Relaxed structures: PdNiSi2

One point defect at a time was put into PdNiSi2: Si vacancy (site 2 of 2); Ni vacancy; Si-on-Ni antisite. The perfect cell has 32 atoms. Its lattice was held, and the atoms relaxed.

A neutral Si vacancy (site 2 of 2) in PdNiSi2 (Pmn21), 32-atom cell, relaxed in PBE:
31
Lattice="0 5.4294 5.9185 0 -5.4294 5.9185 6.8274 -5.4294 0" pbc="T T T"
Si 3.454 -3.148 0.487
Pd 1.726 -1.402 1.094
Ni 5.018 -4.179 1.88
Si 0 -0.314 2.477
Si 1.682 -2.279 3.447
Si 5.111 -2.303 3.417
Pd 3.366 -4.048 4.095
Pd 0 1.445 4.051
Ni 3.424 -6.772 4.746
Ni 3.403 -1.342 4.746
Ni 0 -1.248 4.653
Ni 0 4.114 4.766
Si 5.124 -5.072 5.485
Si 1.703 0.357 5.485
Si 1.617 -4.952 5.574
Si 5.21 0.478 5.574
Si 3.374 -3.148 6.406
Si 0 2.289 6.4
Pd 5.16 -6.888 7.003
Pd 1.668 -1.459 7.003
Pd 5.102 -1.402 7.013
Ni 5.101 -4.076 7.719
Ni 1.726 1.353 7.719
Ni 1.81 -4.179 7.799
Si 3.473 -5.819 8.429
Si 0 -0.37 8.401
Si 3.355 -0.39 8.429
Si 1.716 -2.303 9.336
Si 5.146 -2.279 9.365
Pd 3.461 -4.048 10.013
Pd 0 1.388 9.979

A neutral Ni vacancy in PdNiSi2 (Pmn21), 32-atom cell, relaxed in PBE:
31
Lattice="0 5.4294 5.9185 0 -5.4294 5.9185 6.8274 -5.4294 0" pbc="T T T"
Si 3.458 -3.162 0.501
Pd 1.707 -1.418 1.104
Ni 5.227 -4.1 1.801
Si 6.812 -5.808 2.488
Si 1.707 -2.279 3.415
Si 5.136 -2.285 3.443
Pd 3.434 -4.007 4.034
Pd 0.072 1.411 4.054
Ni 3.443 -6.748 4.792
Ni 0.018 -1.337 4.757
Ni 3.395 -1.337 4.757
Ni 6.798 -1.319 4.792
Si 5.147 -5.05 5.466
Si 1.707 -5.019 5.542
Si 1.707 0.371 5.491
Si 5.094 0.379 5.466
Si 0.12 -3.193 6.419
Si 3.294 -3.193 6.419
Si 6.784 -3.162 6.419
Pd 5.167 -6.85 7.008
Pd 1.707 -1.408 7.049
Pd 5.074 -1.42 7.008
Ni 5.014 -4.1 7.72
Ni 1.707 1.331 7.713
Si 3.43 -5.808 8.407
Si 6.82 -5.795 8.454
Si 3.421 -0.366 8.454
Si 5.105 -2.285 9.361
Si 1.707 -2.22 9.403
Pd 3.342 -4.018 9.973
Pd 6.807 -4.007 9.953

A neutral Si-on-Ni antisite in PdNiSi2 (Pmn21), 32-atom cell, relaxed in PBE:
32
Lattice="0 5.4294 5.9185 0 -5.4294 5.9185 6.8274 -5.4294 0" pbc="T T T"
Si 3.413 -3.148 0.485
Pd 1.707 -1.369 1.122
Ni 5.086 -4.114 1.822
Si 6.736 -5.895 2.576
Si 3.505 -0.466 2.576
Si 5.14 -2.312 3.427
Si 1.707 -2.246 3.448
Pd 0.075 1.405 4.037
Pd 3.415 -3.999 4.052
Ni 3.493 -6.761 4.798
Ni 0 -1.317 4.785
Ni 3.414 -1.317 4.785
Ni 6.749 -1.331 4.798
Si 1.707 -5.219 5.275
Si 5.158 -5.02 5.486
Si 1.707 0.371 5.53
Si 5.083 0.409 5.486
Si 6.749 -8.6 6.35
Si 3.492 -3.17 6.35
Si 0.001 2.281 6.403
Pd 5.16 -6.841 7.004
Pd 5.082 -1.412 7.004
Pd 1.707 -1.403 7.07
Si 1.707 -4.053 7.688
Ni 5.155 -4.114 7.741
Ni 1.707 1.359 7.737
Si 6.823 -5.79 8.446
Si 3.418 -0.361 8.446
Si 5.101 -2.312 9.345
Si 1.707 -2.104 9.478
Pd 3.339 -4.025 9.955
Pd 6.826 -3.999 9.971
